Relaxed structures: In3AlAs4

In In3AlAs4, a fraction x of the In atoms was replaced by Ga. Every composition used one cell of 8 atoms with 3 of these sites, and the atoms and the lattice relaxed.

In3AlAs4 (Amm2), relaxed in HSE06 (our DFT code):
{"group": "Amm2", "cell": {"a": 4.243, "b": 8.484, "c": 11.995}, "sites": [["Al", "2b", 0.5, 0, 0.1249], ["As", "2a", 0, 0, 0.01], ["As", "2a", 0, 0, 0.5001], ["As", "4e", 0.5, 0.2395, 0.2448], ["In", "2b", 0.5, 0, 0.6258], ["In", "4d", 0, 0.2489, 0.8749]]}

In3AlAs4 (Amm2), relaxed in AM05 (VASP):
{"group": "Amm2", "cell": {"a": 4.242, "b": 8.48, "c": 11.981}, "sites": [["Al", "2b", 0.5, 0, 0.1247], ["As", "2a", 0, 0, 0.0099], ["As", "2a", 0, 0, 0.5001], ["As", "4e", 0.5, 0.2397, 0.2449], ["In", "2b", 0.5, 0, 0.6258], ["In", "4d", 0, 0.2489, 0.8749]]}

In3AlAs4 (Amm2), relaxed in HISS (our DFT code):
{"group": "Amm2", "cell": {"a": 4.215, "b": 8.43, "c": 11.925}, "sites": [["Al", "2b", 0.5, 0, 0.1247], ["As", "2a", 0, 0, 0.0093], ["As", "2a", 0, 0, 0.5003], ["As", "4e", 0.5, 0.2398, 0.245], ["In", "2b", 0.5, 0, 0.6259], ["In", "4d", 0, 0.2492, 0.8749]]}

In2GaAlAs4 (Pm), relaxed in HSE06 (our DFT code):
{"group": "Pm", "cell": {"a": 7.213, "b": 4.17, "c": 7.23, "beta": 109.37}, "sites": [["Al", "1b", 0.1247, 0.5, 0.8753], ["As", "1a", 0.505, 0, 0.5149], ["As", "1a", 0.9959, 0, 0.9857], ["As", "1b", 0.0056, 0.5, 0.5164], ["As", "1b", 0.4948, 0.5, 0.9861], ["Ga", "1a", 0.6251, 0, 0.8749], ["In", "1a", 0.124, 0, 0.3733], ["In", "1b", 0.6249, 0.5, 0.3733]]}

In2GaAlAs4 (Pm), relaxed in AM05 (VASP):
{"group": "Pm", "cell": {"a": 7.208, "b": 4.168, "c": 7.219, "beta": 109.37}, "sites": [["Al", "1b", 0.125, 0.5, 0.8759], ["As", "1a", 0.505, 0, 0.5151], ["As", "1a", 0.9954, 0, 0.9856], ["As", "1b", 0.0054, 0.5, 0.5162], ["As", "1b", 0.4953, 0.5, 0.9858], ["Ga", "1a", 0.6252, 0, 0.8751], ["In", "1a", 0.124, 0, 0.3732], ["In", "1b", 0.6247, 0.5, 0.3732]]}

In2GaAlAs4 (Pm), relaxed in HISS (our DFT code):
{"group": "Pm", "cell": {"a": 7.17, "b": 4.141, "c": 7.187, "beta": 109.42}, "sites": [["Al", "1b", 0.1247, 0.5, 0.8753], ["As", "1a", 0.505, 0, 0.5149], ["As", "1a", 0.9954, 0, 0.9862], ["As", "1b", 0.0053, 0.5, 0.5158], ["As", "1b", 0.4956, 0.5, 0.9863], ["Ga", "1a", 0.6252, 0, 0.8748], ["In", "1a", 0.124, 0, 0.3733], ["In", "1b", 0.6248, 0.5, 0.3734]]}

InGa2AlAs4 (Amm2), relaxed in AM05 (VASP):
{"group": "Amm2", "cell": {"a": 4.089, "b": 8.172, "c": 11.583}, "sites": [["Al", "2b", 0.5, 0, 0.1245], ["As", "2a", 0, 0, 0.4902], ["As", "2a", 0, 0, 0.9998], ["As", "4e", 0.5, 0.24, 0.2549], ["Ga", "4d", 0, 0.2499, 0.8748], ["In", "2b", 0.5, 0, 0.626]]}

InGa2AlAs4 (Amm2), relaxed in HISS (our DFT code):
{"group": "Amm2", "cell": {"a": 4.063, "b": 8.128, "c": 11.534}, "sites": [["Al", "2b", 0.5, 0, 0.1246], ["As", "2a", 0, 0, 0.4905], ["As", "2a", 0, 0, 0.9997], ["As", "4e", 0.5, 0.2402, 0.2548], ["Ga", "4d", 0, 0.2499, 0.3748], ["In", "2b", 0.5, 0, 0.626]]}

Ga3AlAs4 (Amm2), relaxed in HSE06 (our DFT code):
{"group": "Amm2", "cell": {"a": 4.022, "b": 8.038, "c": 11.356}, "sites": [["Al", "2b", 0.5, 0, 0.1247], ["As", "2a", 0, 0, 0.0004], ["As", "2a", 0, 0, 0.5001], ["As", "4e", 0.5, 0.2496, 0.2498], ["Ga", "2b", 0.5, 0, 0.6252], ["Ga", "4d", 0, 0.2497, 0.875]]}

Ga3AlAs4 (Amm2), relaxed in AM05 (VASP):
{"group": "Amm2", "cell": {"a": 4.017, "b": 8.029, "c": 11.337}, "sites": [["Al", "2b", 0.5, 0, 0.1247], ["As", "2a", 0, 0, 0.5001], ["As", "2a", 0, 0, 0], ["As", "4e", 0.5, 0.25, 0.25], ["Ga", "2b", 0.5, 0, 0.6252], ["Ga", "4d", 0, 0.2498, 0.875]]}

Ga3AlAs4 (Amm2), relaxed in HISS (our DFT code):
{"group": "Amm2", "cell": {"a": 3.993, "b": 7.984, "c": 11.291}, "sites": [["Al", "2b", 0.5, 0, 0.1247], ["As", "2a", 0, 0, 0.5001], ["As", "2a", 0, 0, 0], ["As", "4e", 0.5, 0.25, 0.2501], ["Ga", "2b", 0.5, 0, 0.6252], ["Ga", "4d", 0, 0.2497, 0.875]]}
